Relaxed structures: MgAgP

Superlattices of MgAgP and MgAgAs were built with (001) interfaces. Each has n planes of P and then n of As, and n was varied. Indices refer to the conventional cell of the ordered crystal (P4/nmm). Each stands free: its atoms and lattice relaxed, so the two kinds of layer share one in-plane lattice. The two pure crystals are given unstrained, in the same structure.

MgAgP (P4/nmm), relaxed in r2SCAN+D3(BJ) (our DFT code):
{"group": "P4/nmm", "origin": 2, "cell": {"a": 3.926, "c": 6.72}, "sites": [["Ag", "2a", 0.25, 0.75, 0], ["Mg", "2c", 0.25, 0.25, 0.6563], ["P", "2c", 0.25, 0.25, 0.2777]]}

MgAgP (P4/nmm), relaxed in r2SCAN0 (VASP):
{"group": "P4/nmm", "origin": 2, "cell": {"a": 3.942, "c": 6.742}, "sites": [["Ag", "2a", 0.25, 0.75, 0], ["Mg", "2c", 0.25, 0.25, 0.654], ["P", "2c", 0.25, 0.25, 0.2762]]}

Mg2Ag2AsP (P4mm), 1 + 1 superlattice, relaxed in PBEsol (our DFT code):
{"group": "P4mm", "cell": {"a": 4.01, "c": 6.705}, "sites": [["Ag", "2c", 0, 0.5, 0.0081], ["As", "1b", 0.5, 0.5, 0.7223], ["Mg", "1a", 0, 0, 0.6588], ["Mg", "1b", 0.5, 0.5, 0.3303], ["P", "1a", 0, 0, 0.2723]]}

Mg2Ag2AsP (P4mm), 1 + 1 superlattice, relaxed in r2SCAN+D3(BJ) (our DFT code):
{"group": "P4mm", "cell": {"a": 3.972, "c": 6.805}, "sites": [["Ag", "2c", 0, 0.5, 0.0075], ["As", "1b", 0.5, 0.5, 0.7191], ["Mg", "1a", 0, 0, 0.6543], ["Mg", "1b", 0.5, 0.5, 0.335], ["P", "1a", 0, 0, 0.2767]]}

Mg2Ag2AsP (P4mm), 1 + 1 superlattice, relaxed in HSE06 (our DFT code):
{"group": "P4mm", "cell": {"a": 4.024, "c": 6.816}, "sites": [["Ag", "2c", 0, 0.5, 0.0075], ["As", "1b", 0.5, 0.5, 0.7219], ["Mg", "1a", 0, 0, 0.6531], ["Mg", "1b", 0.5, 0.5, 0.3358], ["P", "1a", 0, 0, 0.2742]]}

Mg2Ag2AsP (P4mm), 1 + 1 superlattice, relaxed in r2SCAN0 (VASP):
{"group": "P4mm", "cell": {"a": 3.984, "c": 6.835}, "sites": [["Ag", "2c", 0, 0.5, 0.0072], ["As", "1b", 0.5, 0.5, 0.7207], ["Mg", "1a", 0, 0, 0.6514], ["Mg", "1b", 0.5, 0.5, 0.3383], ["P", "1a", 0, 0, 0.2751]]}

Mg2Ag2AsP (P4/nmm), 2 + 2 superlattice, relaxed in PBEsol (our DFT code):
{"group": "P4/nmm", "origin": 2, "cell": {"a": 4.011, "c": 13.4}, "sites": [["Ag", "2a", 0.25, 0.75, 0], ["Ag", "2b", 0.25, 0.75, 0.5], ["As", "2c", 0.25, 0.25, 0.6413], ["Mg", "2c", 0.25, 0.25, 0.3272], ["Mg", "2c", 0.25, 0.25, 0.8376], ["P", "2c", 0.25, 0.25, 0.134]]}

Mg2Ag2AsP (P4/nmm), 2 + 2 superlattice, relaxed in r2SCAN+D3(BJ) (our DFT code):
{"group": "P4/nmm", "origin": 2, "cell": {"a": 3.973, "c": 13.603}, "sites": [["Ag", "2a", 0.25, 0.75, 0], ["Ag", "2b", 0.25, 0.75, 0.5], ["As", "2c", 0.25, 0.25, 0.643], ["Mg", "2c", 0.25, 0.25, 0.3248], ["Mg", "2c", 0.25, 0.25, 0.8351], ["P", "2c", 0.25, 0.25, 0.1359]]}

Mg2Ag2AsP (P4/nmm), 2 + 2 superlattice, relaxed in HSE06 (our DFT code):
{"group": "P4/nmm", "origin": 2, "cell": {"a": 4.025, "c": 13.624}, "sites": [["Ag", "2a", 0.25, 0.75, 0], ["Ag", "2b", 0.25, 0.75, 0.5], ["As", "2c", 0.25, 0.25, 0.6417], ["Mg", "2c", 0.25, 0.25, 0.3241], ["Mg", "2c", 0.25, 0.25, 0.8349], ["P", "2c", 0.25, 0.25, 0.1346]]}

Mg2Ag2AsP (P4mm), 3 + 3 superlattice, relaxed in r2SCAN (our DFT code):
{"group": "P4mm", "cell": {"a": 4.009, "c": 20.512}, "sites": [["Ag", "2c", 0, 0.5, 0.3313], ["Ag", "2c", 0, 0.5, 0.6735], ["Ag", "2c", 0, 0.5, 0.9978], ["As", "1a", 0, 0, 0.427], ["As", "1b", 0.5, 0.5, 0.2361], ["As", "1b", 0.5, 0.5, 0.5769], ["Mg", "1a", 0, 0, 0.2143], ["Mg", "1a", 0, 0, 0.5575], ["Mg", "1a", 0, 0, 0.8866], ["Mg", "1b", 0.5, 0.5, 0.1077], ["Mg", "1b", 0.5, 0.5, 0.4463], ["Mg", "1b", 0.5, 0.5, 0.7838], ["P", "1a", 0, 0, 0.0882], ["P", "1a", 0, 0, 0.7622], ["P", "1b", 0.5, 0.5, 0.9082]]}

Mg2Ag2AsP (P4mm), 3 + 3 superlattice, relaxed in PBEsol (our DFT code):
{"group": "P4mm", "cell": {"a": 4.012, "c": 20.084}, "sites": [["Ag", "2c", 0, 0.5, 0.3311], ["Ag", "2c", 0, 0.5, 0.6739], ["Ag", "2c", 0, 0.5, 0.9977], ["As", "1a", 0, 0, 0.4264], ["As", "1b", 0.5, 0.5, 0.2369], ["As", "1b", 0.5, 0.5, 0.5774], ["Mg", "1a", 0, 0, 0.216], ["Mg", "1a", 0, 0, 0.5598], ["Mg", "1a", 0, 0, 0.8879], ["Mg", "1b", 0.5, 0.5, 0.106], ["Mg", "1b", 0.5, 0.5, 0.4442], ["Mg", "1b", 0.5, 0.5, 0.7826], ["P", "1a", 0, 0, 0.0872], ["P", "1a", 0, 0, 0.7611], ["P", "1b", 0.5, 0.5, 0.9092]]}

Mg2Ag2AsP (P4mm), 3 + 3 superlattice, relaxed in r2SCAN+D3(BJ) (our DFT code):
{"group": "P4mm", "cell": {"a": 3.976, "c": 20.382}, "sites": [["Ag", "2c", 0, 0.5, 0.3313], ["Ag", "2c", 0, 0.5, 0.6733], ["Ag", "2c", 0, 0.5, 0.9979], ["As", "1a", 0, 0, 0.4274], ["As", "1b", 0.5, 0.5, 0.236], ["As", "1b", 0.5, 0.5, 0.5764], ["Mg", "1a", 0, 0, 0.2145], ["Mg", "1a", 0, 0, 0.5575], ["Mg", "1a", 0, 0, 0.8867], ["Mg", "1b", 0.5, 0.5, 0.1078], ["Mg", "1b", 0.5, 0.5, 0.4462], ["Mg", "1b", 0.5, 0.5, 0.7836], ["P", "1a", 0, 0, 0.0886], ["P", "1a", 0, 0, 0.7624], ["P", "1b", 0.5, 0.5, 0.9079]]}

Mg2Ag2AsP (P4mm), 3 + 3 superlattice, relaxed in HSE06 (our DFT code):
{"group": "P4mm", "cell": {"a": 4.028, "c": 20.413}, "sites": [["Ag", "2c", 0, 0.5, 0.3312], ["Ag", "2c", 0, 0.5, 0.6736], ["Ag", "2c", 0, 0.5, 0.9978], ["As", "1a", 0, 0, 0.4264], ["As", "1b", 0.5, 0.5, 0.2367], ["As", "1b", 0.5, 0.5, 0.5775], ["Mg", "1a", 0, 0, 0.214], ["Mg", "1a", 0, 0, 0.5574], ["Mg", "1a", 0, 0, 0.8864], ["Mg", "1b", 0.5, 0.5, 0.1078], ["Mg", "1b", 0.5, 0.5, 0.4466], ["Mg", "1b", 0.5, 0.5, 0.7842], ["P", "1a", 0, 0, 0.0876], ["P", "1a", 0, 0, 0.7618], ["P", "1b", 0.5, 0.5, 0.9087]]}

Mg2Ag2AsP (P4/nmm), 4 + 4 superlattice, relaxed in r2SCAN (our DFT code):
{"group": "P4/nmm", "origin": 2, "cell": {"a": 4.007, "c": 27.367}, "sites": [["Ag", "4f", 0.25, 0.75, 0.128], ["Ag", "4f", 0.25, 0.75, 0.378], ["As", "2c", 0.25, 0.25, 0.1992], ["As", "2c", 0.25, 0.25, 0.9439], ["Mg", "2c", 0.25, 0.25, 0.0417], ["Mg", "2c", 0.25, 0.25, 0.2955], ["Mg", "2c", 0.25, 0.25, 0.5385], ["Mg", "2c", 0.25, 0.25, 0.7843], ["P", "2c", 0.25, 0.25, 0.4453], ["P", "2c", 0.25, 0.25, 0.6897]]}

Mg2Ag2AsP (P4/nmm), 4 + 4 superlattice, relaxed in PBEsol (our DFT code):
{"group": "P4/nmm", "origin": 2, "cell": {"a": 4.013, "c": 26.781}, "sites": [["Ag", "4f", 0.25, 0.75, 0.1281], ["Ag", "4f", 0.25, 0.75, 0.3781], ["As", "2c", 0.25, 0.25, 0.1987], ["As", "2c", 0.25, 0.25, 0.9434], ["Mg", "2c", 0.25, 0.25, 0.0433], ["Mg", "2c", 0.25, 0.25, 0.2969], ["Mg", "2c", 0.25, 0.25, 0.5396], ["Mg", "2c", 0.25, 0.25, 0.7856], ["P", "2c", 0.25, 0.25, 0.4445], ["P", "2c", 0.25, 0.25, 0.689]]}

Mg2Ag2AsP (P4/nmm), 4 + 4 superlattice, relaxed in r2SCAN+D3(BJ) (our DFT code):
{"group": "P4/nmm", "origin": 2, "cell": {"a": 3.976, "c": 27.172}, "sites": [["Ag", "4f", 0.25, 0.75, 0.1279], ["Ag", "4f", 0.25, 0.75, 0.378], ["As", "2c", 0.25, 0.25, 0.1994], ["As", "2c", 0.25, 0.25, 0.9441], ["Mg", "2c", 0.25, 0.25, 0.0417], ["Mg", "2c", 0.25, 0.25, 0.2955], ["Mg", "2c", 0.25, 0.25, 0.5387], ["Mg", "2c", 0.25, 0.25, 0.7846], ["P", "2c", 0.25, 0.25, 0.4454], ["P", "2c", 0.25, 0.25, 0.6901]]}

Mg2Ag2AsP (P4/nmm), 4 + 4 superlattice, relaxed in HSE06 (our DFT code):
{"group": "P4/nmm", "origin": 2, "cell": {"a": 4.027, "c": 27.224}, "sites": [["Ag", "4f", 0.25, 0.75, 0.1281], ["Ag", "4f", 0.25, 0.75, 0.3781], ["As", "2c", 0.25, 0.25, 0.1989], ["As", "2c", 0.25, 0.25, 0.9434], ["Mg", "2c", 0.25, 0.25, 0.0415], ["Mg", "2c", 0.25, 0.25, 0.2956], ["Mg", "2c", 0.25, 0.25, 0.5384], ["Mg", "2c", 0.25, 0.25, 0.784], ["P", "2c", 0.25, 0.25, 0.4449], ["P", "2c", 0.25, 0.25, 0.6892]]}

MgAgAs (P4/nmm), relaxed in PBEsol (our DFT code):
{"group": "P4/nmm", "origin": 2, "cell": {"a": 4.063, "c": 6.771}, "sites": [["Ag", "2a", 0.25, 0.75, 0], ["As", "2c", 0.25, 0.25, 0.2777], ["Mg", "2c", 0.25, 0.25, 0.6716]]}

MgAgAs (P4/nmm), relaxed in r2SCAN+D3(BJ) (our DFT code):
{"group": "P4/nmm", "origin": 2, "cell": {"a": 4.019, "c": 6.88}, "sites": [["Ag", "2a", 0.25, 0.75, 0], ["As", "2c", 0.25, 0.25, 0.2808], ["Mg", "2c", 0.25, 0.25, 0.6653]]}

MgAgAs (P4/nmm), relaxed in HSE06 (our DFT code):
{"group": "P4/nmm", "origin": 2, "cell": {"a": 4.076, "c": 6.892}, "sites": [["Ag", "2a", 0.25, 0.75, 0], ["As", "2c", 0.25, 0.25, 0.2778], ["Mg", "2c", 0.25, 0.25, 0.6642]]}
